Relaxed structures: CuPb4Se4S4

Biaxial strain was applied to CuPb4Se4S4 in the (0001) plane. Positive strain is tensile. Indices refer to the conventional cell of the ordered crystal (R3m). The atoms and the rest of the lattice relaxed, so that the only stress is the imposed one.

CuPb4Se4S4 (R3m), -1.2% biaxial strain in the (0001) plane, relaxed in PBE (VASP):
{"group": "R3m", "cell": {"a": 7.921, "c": 19.545}, "sites": [["Cu", "3a", 0, 0, 0.5118], ["Pb", "3a", 0, 0, 0.877], ["Pb", "9b", 0.1735, 0.347, 0.7043], ["S", "3a", 0, 0, 0.6265], ["S", "9b", 0.0094, 0.5047, 0.6231], ["Se", "3a", 0, 0, 0.1291], ["Se", "9b", 0.0114, 0.5057, 0.1245]]}

CuPb4Se4S4 (R3m), +1.2% biaxial strain in the (0001) plane, relaxed in PBE (VASP):
{"group": "R3m", "cell": {"a": 8.114, "c": 19.175}, "sites": [["Cu", "3a", 0, 0, 0.5099], ["Pb", "3a", 0, 0, 0.8763], ["Pb", "9b", 0.1742, 0.3484, 0.7049], ["S", "3a", 0, 0, 0.6272], ["S", "9b", 0.0164, 0.5082, 0.6232], ["Se", "3a", 0, 0, 0.1302], ["Se", "9b", 0.0117, 0.5058, 0.124]]}

CuPb4Se4S4 (R3m), +2.4% biaxial strain in the (0001) plane, relaxed in PBE (VASP):
{"group": "R3m", "cell": {"a": 8.21, "c": 18.977}, "sites": [["Cu", "3a", 0, 0, 0.5089], ["Pb", "3a", 0, 0, 0.8759], ["Pb", "9b", 0.1746, 0.3492, 0.7052], ["S", "3a", 0, 0, 0.6276], ["S", "9b", 0.0196, 0.5098, 0.6232], ["Se", "3a", 0, 0, 0.1309], ["Se", "9b", 0.012, 0.506, 0.1237]]}

CuPb4Se4S4 (R3m), +2.4% biaxial strain in the (0001) plane, other dimensions held, relaxed in PBE (VASP):
{"group": "R3m", "cell": {"a": 8.21, "c": 19.36}, "sites": [["Cu", "3a", 0, 0, 0.5096], ["Pb", "3a", 0, 0, 0.8768], ["Pb", "9b", 0.1742, 0.3485, 0.7049], ["S", "3a", 0, 0, 0.6266], ["S", "9b", 0.0208, 0.5104, 0.6238], ["Se", "3a", 0, 0, 0.1283], ["Se", "9b", 0.0106, 0.5053, 0.1242]]}
